Relaxed structures: NbSe2

In NbSe2, one Se atom in 24 (site 4 of 4) was replaced by Si, Ge or Sn. All runs used one cell of 36 atoms, in which the atoms and the lattice relaxed.

Si substituting for Se (site 4 of 4) in NbSe2 (P-6m2), 1 in 24, relaxed in rVV10:
{"group": "P31m", "cell": {"a": 6.114, "c": 25.462}, "sites": [["Nb", "3c", 0, 0.3345, 0.5006], ["Nb", "3c", 0, 0.6295, 0.2483], ["Nb", "3c", 0, 0.6657, 0.0001], ["Nb", "3c", 0, 0.6665, 0.7523], ["Se", "1a", 0, 0, 0.193], ["Se", "1a", 0, 0, 0.6859], ["Se", "1a", 0, 0, 0.8182], ["Se", "2b", "1/3", "2/3", 0.1789], ["Se", "2b", "1/3", "2/3", 0.3174], ["Se", "2b", "1/3", "2/3", 0.6859], ["Se", "2b", "1/3", "2/3", 0.8182], ["Se", "3c", 0, 0.3315, 0.0666], ["Se", "3c", 0, 0.333, 0.9343], ["Se", "3c", 0, 0.667, 0.5666], ["Se", "3c", 0, 0.669, 0.4341], ["Si", "1a", 0, 0, 0.2937]]}

Si substituting for Se (site 4 of 4) in NbSe2 (P-6m2), 1 in 24, relaxed in r2SCAN+D3(BJ):
{"group": "P31m", "cell": {"a": 6.035, "c": 25.269}, "sites": [["Nb", "3c", 0, 0.3346, 0.5008], ["Nb", "3c", 0, 0.6275, 0.2481], ["Nb", "3c", 0, 0.6658, 0.0001], ["Nb", "3c", 0, 0.6666, 0.7524], ["Se", "1a", 0, 0, 0.194], ["Se", "1a", 0, 0, 0.6868], ["Se", "1a", 0, 0, 0.8175], ["Se", "2b", "1/3", "2/3", 0.1794], ["Se", "2b", "1/3", "2/3", 0.3164], ["Se", "2b", "1/3", "2/3", 0.6868], ["Se", "2b", "1/3", "2/3", 0.8176], ["Se", "3c", 0, 0.3317, 0.0657], ["Se", "3c", 0, 0.3329, 0.935], ["Se", "3c", 0, 0.667, 0.566], ["Se", "3c", 0, 0.6686, 0.435], ["Si", "1a", 0, 0, 0.2918]]}

Si substituting for Se (site 4 of 4) in NbSe2 (P-6m2), 1 in 24, relaxed in HSE06+D3(BJ):
{"group": "P31m", "cell": {"a": 5.894, "c": 24.041}, "sites": [["Nb", "3c", 0, 0.3357, 0.4995], ["Nb", "3c", 0, 0.6414, 0.2481], ["Nb", "3c", 0, 0.6633, 0.0006], ["Nb", "3c", 0, 0.6666, 0.7526], ["Se", "1a", 0, 0, 0.1881], ["Se", "1a", 0, 0, 0.6834], ["Se", "1a", 0, 0, 0.821], ["Se", "2b", "1/3", "2/3", 0.1769], ["Se", "2b", "1/3", "2/3", 0.3193], ["Se", "2b", "1/3", "2/3", 0.6835], ["Se", "2b", "1/3", "2/3", 0.8211], ["Se", "3c", 0, 0.3303, 0.0696], ["Se", "3c", 0, 0.332, 0.9321], ["Se", "3c", 0, 0.6675, 0.5682], ["Se", "3c", 0, 0.6719, 0.4302], ["Si", "1a", 0, 0, 0.3033]]}

Ge substituting for Se (site 4 of 4) in NbSe2 (P-6m2), 1 in 24, relaxed in rVV10:
{"group": "P31m", "cell": {"a": 6.048, "c": 25.444}, "sites": [["Ge", "1a", 0, 0, 0.6643], ["Nb", "3c", 0, 0.3333, 0.2491], ["Nb", "3c", 0, 0.3339, 0.0003], ["Nb", "3c", 0, 0.3372, 0.7523], ["Nb", "3c", 0, 0.6636, 0.5013], ["Se", "1a", 0, 0, 0.1826], ["Se", "1a", 0, 0, 0.3159], ["Se", "1a", 0, 0, 0.8151], ["Se", "2b", "1/3", "2/3", 0.1827], ["Se", "2b", "1/3", "2/3", 0.316], ["Se", "2b", "1/3", "2/3", 0.6842], ["Se", "2b", "1/3", "2/3", 0.819], ["Se", "3c", 0, 0.3274, 0.5681], ["Se", "3c", 0, 0.3311, 0.4346], ["Se", "3c", 0, 0.6668, 0.0668], ["Se", "3c", 0, 0.6674, 0.9335]]}

Sn substituting for Se (site 4 of 4) in NbSe2 (P-6m2), 1 in 24, relaxed in rVV10:
{"group": "P31m", "cell": {"a": 6.054, "c": 25.557}, "sites": [["Nb", "3c", 0, 0.336, 0.5004], ["Nb", "3c", 0, 0.6565, 0.2454], ["Nb", "3c", 0, 0.6661, 0.9987], ["Nb", "3c", 0, 0.6666, 0.7511], ["Se", "1a", 0, 0, 0.185], ["Se", "1a", 0, 0, 0.6846], ["Se", "1a", 0, 0, 0.8172], ["Se", "2b", "1/3", "2/3", 0.1787], ["Se", "2b", "1/3", "2/3", 0.3141], ["Se", "2b", "1/3", "2/3", 0.6845], ["Se", "2b", "1/3", "2/3", 0.8172], ["Se", "3c", 0, 0.3323, 0.0652], ["Se", "3c", 0, 0.3332, 0.9326], ["Se", "3c", 0, 0.6689, 0.5665], ["Se", "3c", 0, 0.6726, 0.4339], ["Sn", "1a", 0, 0, 0.3427]]}

Sn substituting for Se (site 4 of 4) in NbSe2 (P-6m2), 1 in 24, relaxed in r2SCAN+D3(BJ):
{"group": "P31m", "cell": {"a": 5.97, "c": 25.139}, "sites": [["Nb", "3c", 0, 0.3334, 0.2496], ["Nb", "3c", 0, 0.3338, 0.0007], ["Nb", "3c", 0, 0.3438, 0.7524], ["Nb", "3c", 0, 0.6629, 0.5016], ["Se", "1a", 0, 0, 0.1837], ["Se", "1a", 0, 0, 0.316], ["Se", "1a", 0, 0, 0.8124], ["Se", "2b", "1/3", "2/3", 0.1838], ["Se", "2b", "1/3", "2/3", 0.3161], ["Se", "2b", "1/3", "2/3", 0.6845], ["Se", "2b", "1/3", "2/3", 0.8191], ["Se", "3c", 0, 0.3243, 0.5682], ["Se", "3c", 0, 0.3303, 0.4359], ["Se", "3c", 0, 0.6669, 0.0666], ["Se", "3c", 0, 0.6676, 0.9343], ["Sn", "1a", 0, 0, 0.6526]]}

Sn substituting for Se (site 4 of 4) in NbSe2 (P-6m2), 1 in 24, relaxed in HSE06+D3(BJ):
{"group": "P31m", "cell": {"a": 5.829, "c": 24.215}, "sites": [["Nb", "3c", 0, 0.3333, 0.2484], ["Nb", "3c", 0, 0.3342, 0.0013], ["Nb", "3c", 0, 0.3397, 0.754], ["Nb", "3c", 0, 0.6615, 0.5001], ["Se", "1a", 0, 0, 0.1797], ["Se", "1a", 0, 0, 0.3176], ["Se", "1a", 0, 0, 0.8188], ["Se", "2b", "1/3", "2/3", 0.1798], ["Se", "2b", "1/3", "2/3", 0.3177], ["Se", "2b", "1/3", "2/3", 0.6833], ["Se", "2b", "1/3", "2/3", 0.823], ["Se", "3c", 0, 0.3247, 0.5694], ["Se", "3c", 0, 0.33, 0.4316], ["Se", "3c", 0, 0.6669, 0.0701], ["Se", "3c", 0, 0.6678, 0.9322], ["Sn", "1a", 0, 0, 0.6549]]}
